Relaxed structures: Co2Al

Films of Co2Al with (11-20) faces were cut to different thicknesses. Each has the bulk's composition, and bare surfaces. Indices refer to the conventional cell of the ordered crystal (P-3m1). On the cubic axes of the simpler crystal in which Al and Co aren't told apart, (11-20) is of the type {110}. The in-plane lattice was held at the bulk's, and all atoms relaxed.

Co2Al (P-3m1), spin-polarized, relaxed in PBEsol:
{"group": "P-3m1", "cell": {"a": 3.963, "c": 4.878}, "sites": [["Al", "2d", "1/3", "2/3", 0.172], ["Co", "1a", 0, 0, 0], ["Co", "1b", 0, 0, 0.5], ["Co", "2d", "1/3", "2/3", 0.6644]]}

The (11-20) surface of Co2Al (P-3m1), 4.0 Å film, spin-polarized, relaxed in PBEsol:
12
Lattice="4.8782 0 0 0 6.8647 0 0 0 14.9818" pbc="T T F"
Al 3.659 1.243 6.168
Al 1.219 5.622 6.168
Co 1.22 1.341 6.537
Co 3.658 5.524 6.537
Co 0 3.432 6.894
Co 2.439 3.432 6.894
Co 0 0 8.088
Co 2.439 0 8.088
Co 3.658 2.091 8.445
Co 1.22 4.774 8.445
Al 1.219 2.189 8.813
Al 3.659 4.675 8.813

The (11-20) surface of Co2Al (P-3m1), 5.9 Å film, spin-polarized, relaxed in PBEsol:
18
Lattice="4.8782 0 0 0 6.8647 0 0 0 16.9635" pbc="T T F"
Al 4.035 1.15 6.376
Al 0.843 5.715 6.376
Co 1.625 1.177 6.586
Co 0 3.432 6.566
Co 2.439 3.432 6.593
Co 3.253 5.687 6.586
Co 0 0 8.482
Co 2.439 0 8.482
Al 0.806 2.29 8.482
Co 3.232 2.256 8.482
Co 1.646 4.609 8.482
Al 4.073 4.575 8.482
Co 1.625 1.177 10.378
Co 0 3.432 10.397
Co 2.439 3.432 10.371
Co 3.253 5.687 10.378
Al 4.035 1.15 10.587
Al 0.843 5.715 10.587

The (11-20) surface of Co2Al (P-3m1), 7.9 Å film, spin-polarized, relaxed in PBEsol:
24
Lattice="4.8782 0 0 0 6.8647 0 0 0 18.9453" pbc="T T F"
Al 4.001 1.172 6.366
Al 0.877 5.693 6.366
Co 1.587 1.198 6.598
Co 0 3.432 6.579
Co 2.439 3.432 6.569
Co 3.292 5.667 6.598
Co 0 0 8.425
Co 2.439 0 8.412
Al 0.81 2.308 8.531
Co 3.22 2.279 8.482
Co 1.658 4.586 8.482
Al 4.068 4.557 8.531
Al 4.068 1.125 10.415
Al 0.81 5.74 10.415
Co 1.658 1.153 10.463
Co 0 3.432 10.521
Co 2.439 3.432 10.533
Co 3.22 5.711 10.463
Co 3.292 2.234 12.347
Co 1.587 4.63 12.347
Co 0 0 12.367
Co 2.439 0 12.376
Al 0.877 2.261 12.579
Al 4.001 4.604 12.579
